Relaxed structures: SbPO5

Shear strain was applied to SbPO5 between [010] and [100]. The strain is the decrease of the right angle between them, in hundredths of a radian. Only the atoms relaxed in the strained cells.

SbPO5 (C2/c), relaxed in LDA (VASP):
{"group": "C2/c", "cell": {"a": 6.714, "b": 8.083, "c": 7.022, "beta": 115.77}, "sites": [["O", "4e", 0, 0.0952, 0.25], ["O", "8f", 0.0986, 0.2211, 0.6321], ["O", "8f", 0.1827, 0.4396, 0.9088], ["P", "4e", 0, 0.33, 0.75], ["Sb", "4a", 0, 0, 0]]}

SbPO5 (C2/c), +1.2% shear strain between [010] and [100], relaxed in LDA (VASP):
{"group": "P-1", "cell": {"a": 5.223, "b": 5.285, "c": 7.022, "alpha": 106.27, "beta": 105.99, "gamma": 100.57}, "sites": [["O", "2i", 0.097, 0.9066, 0.7503], ["O", "2i", 0.1161, 0.6779, 0.3648], ["O", "2i", 0.2613, 0.3757, 0.0948], ["O", "2i", 0.3171, 0.871, 0.129], ["O", "2i", 0.3796, 0.2526, 0.5879], ["P", "2i", 0.3281, 0.6681, 0.2496], ["Sb", "1a", 0, 0, 0], ["Sb", "1b", 0, 0, 0.5]]}

SbPO5 (C2/c), +2.4% shear strain between [010] and [100], relaxed in LDA (VASP):
{"group": "P-1", "cell": {"a": 5.192, "b": 5.316, "c": 7.022, "alpha": 106.41, "beta": 105.85, "gamma": 100.57}, "sites": [["O", "2i", 0.0992, 0.9087, 0.7508], ["O", "2i", 0.1097, 0.6755, 0.362], ["O", "2i", 0.2664, 0.3737, 0.0992], ["O", "2i", 0.3138, 0.8635, 0.1253], ["O", "2i", 0.3818, 0.2478, 0.5844], ["P", "2i", 0.3262, 0.6661, 0.2494], ["Sb", "1a", 0, 0, 0], ["Sb", "1b", 0, 0, 0.5]]}

SbPO5 (C2/c), +3.6% shear strain between [010] and [100], relaxed in LDA (VASP):
{"group": "P-1", "cell": {"a": 5.161, "b": 5.347, "c": 7.022, "alpha": 106.55, "beta": 105.7, "gamma": 100.57}, "sites": [["O", "2i", 0.0999, 0.9094, 0.7507], ["O", "2i", 0.1049, 0.6743, 0.3595], ["O", "2i", 0.2686, 0.3728, 0.1009], ["O", "2i", 0.3123, 0.859, 0.1229], ["O", "2i", 0.3834, 0.2453, 0.5829], ["P", "2i", 0.3246, 0.6647, 0.2484], ["Sb", "1a", 0, 0, 0], ["Sb", "1b", 0, 0, 0.5]]}
